Trigonal Ta3NbIr8 from first principles

This crystal was built from Ta3NbCo8 (P3m1; itself made from TaCo2 by substitution) by replacing Co by Ir.

PBEsol: plane-wave DFT (VASP), gave the structure
PET-OMat-S: machine-learned potential, relaxed for itself
LAK: meta-GGA DFT (VASP), at the PBEsol geometry

Computing times, on virtual CPUs of a shared Intel Xeon server
Method | k-points | One run
PBEsol (VASP) | 9×9×5 | 2.5 min on 4 CPUs
LAK (VASP) | 9×9×5 | 5.5 min on 6 CPUs
PET-OMat-S | n/a | under 1 s on 1 CPU
One run is the wall time to compute the 12-atom cell from scratch, at fixed geometry with those k-points, plus any analysis of its bands, orbitals and charges, which differs between methods.

A machine-learned potential finds that this structure, once disturbed, distorts and gains at least 121 meV per atom. The density of states is a broadened average over interpolated bands, and can be 20% or more from the value at the Fermi level itself.

Property | PBEsol | PET-OMat-S | LAK
Formation energy (eV/atom) | −0.283 | −0.300 | n/a
Volume per atom (Å³) | 15.68 | 16.13 | n/a
Density of states within 0.4 eV of E_F (states/eV per atom) | 0.88 | n/a | 0.80

It has no band gap in PBEsol, and the states at the Fermi level are mainly Ir d and Ta d.

At 0 K, PET-OMat-S finds it unstable, with imaginary vibration at the zone centre (down to 88i cm⁻¹).

{"space_group": "P3m1 (No. 156)", "abc_angstrom": [5.126, 5.126, 8.265], "angles": [90, 90, 120], "sites": [["Ir", "3d", 0.5042, 0.0083, 0.7497], ["Ir", "3d", 0.1625, 0.3251, 0.2502], ["Ir", "1b", 0.3333, 0.6667, 0.5], ["Ir", "1b", 0.3333, 0.6667, 0], ["Nb", "1a", 0, 0, 0.921], ["Ta", "1a", 0, 0, 0.5799], ["Ta", "1c", 0.6667, 0.3333, 0.4206], ["Ta", "1c", 0.6667, 0.3333, 0.0785]]}